Relaxed structures: CeOS

One point defect at a time was put into CeOS: O vacancy (site 2 of 3); S vacancy (site 3 of 3); Ce vacancy (4-fold site). The perfect cell has 36 atoms. Its lattice was held, and the atoms relaxed.

CeOS (P3m1), relaxed in PBEsol:
{"group": "P3m1", "cell": {"a": 3.853, "c": 13.502}, "sites": [["Ce", "1a", 0, 0, 0.9643], ["Ce", "1b", "1/3", "2/3", 0.6167], ["Ce", "1c", "2/3", "1/3", 0.3891], ["O", "1b", "1/3", "2/3", 0.4468], ["O", "1b", "1/3", "2/3", 0.9224], ["O", "1c", "2/3", "1/3", 0.5665], ["S", "1a", 0, 0, 0.279], ["S", "1a", 0, 0, 0.7331], ["S", "1c", "2/3", "1/3", 0.0821]]}

A neutral O vacancy (site 2 of 3) in CeOS (P3m1), 36-atom cell, spin-polarized, relaxed in PBEsol:
{"group": "P3m1", "cell": {"a": 7.706, "c": 13.502}, "sites": [["Ce", "1a", 0, 0, 0.6432], ["Ce", "1b", "1/3", "2/3", 0.3772], ["Ce", "1c", "2/3", "1/3", 0.0338], ["Ce", "3d", 0.0035, 0.5018, 0.6061], ["Ce", "3d", 0.1666, 0.3332, 0.0361], ["Ce", "3d", 0.3471, 0.1736, 0.3829], ["O", "1b", "1/3", "2/3", 0.0801], ["O", "1b", "1/3", "2/3", 0.5479], ["O", "3d", 0.2984, 0.1492, 0.549], ["O", "3d", 0.3319, 0.166, 0.0766], ["O", "3d", 0.5008, 0.0017, 0.4332], ["S", "1a", 0, 0, 0.9131], ["S", "1c", "2/3", "1/3", 0.263], ["S", "1c", "2/3", "1/3", 0.7129], ["S", "3d", 0.0016, 0.5008, 0.919], ["S", "3d", 0.1589, 0.3179, 0.2698], ["S", "3d", 0.1795, 0.3589, 0.7257]]}

A neutral S vacancy (site 3 of 3) in CeOS (P3m1), 36-atom cell, spin-polarized, relaxed in PBEsol:
{"group": "P3m1", "cell": {"a": 7.706, "c": 13.502}, "sites": [["Ce", "1a", 0, 0, 0.0226], ["Ce", "1b", "1/3", "2/3", 0.6171], ["Ce", "1c", "2/3", "1/3", 0.3776], ["Ce", "3d", 0.1715, 0.3431, 0.3868], ["Ce", "3d", 0.3338, 0.1669, 0.6085], ["Ce", "3d", 0.5008, 0.0015, 0.0404], ["O", "1b", "1/3", "2/3", 0.4362], ["O", "1c", "2/3", "1/3", 0.0828], ["O", "1c", "2/3", "1/3", 0.5472], ["O", "3d", 0.1603, 0.3205, 0.0796], ["O", "3d", 0.1686, 0.3372, 0.5547], ["O", "3d", 0.3192, 0.1596, 0.4282], ["S", "1a", 0, 0, 0.719], ["S", "1b", "1/3", "2/3", 0.9247], ["S", "3d", 0.0048, 0.5024, 0.2645], ["S", "3d", 0.3473, 0.1737, 0.918], ["S", "3d", 0.5036, 0.0072, 0.7212]]}

A neutral Ce vacancy (4-fold site) in CeOS (P3m1), 36-atom cell, relaxed in PBEsol:
35
Lattice="7.7059 0 0 -3.853 6.6735 0 0 0 13.5024" pbc="T T T"
Ce 1.878 3.312 0.331
Ce 5.748 3.324 0.402
Ce 3.823 6.657 0.402
Ce -0.048 6.649 0.479
O -0.014 2.22 1.029
O 3.759 2.192 1.019
O 1.848 5.501 1.019
O -1.932 5.561 0.983
S 3.69 4.358 2.831
S 5.472 3.449 3.402
S 3.794 6.356 3.402
S -0.047 6.65 3.603
Ce 3.811 2.129 5.342
Ce -1.922 5.567 5.334
Ce 1.82 5.578 5.342
O 2.072 0.986 5.927
O 5.52 0.966 5.934
O 3.765 4.402 5.873
O -0.04 4.643 5.927
O -2.035 5.502 7.547
O 3.81 2.251 7.552
O 1.925 5.516 7.552
O -0.056 2.196 7.731
Ce 1.826 1.111 8.291
Ce 5.773 1.112 8.308
Ce -0.054 4.367 8.291
Ce 3.798 4.421 8.339
S -0.058 6.643 9.731
S 1.883 3.315 9.82
S 5.716 3.32 9.824
S 3.804 6.632 9.824
S 1.892 1.064 12.335
S -0.062 4.448 12.335
S 3.833 4.441 12.345
S 5.729 1.087 12.384
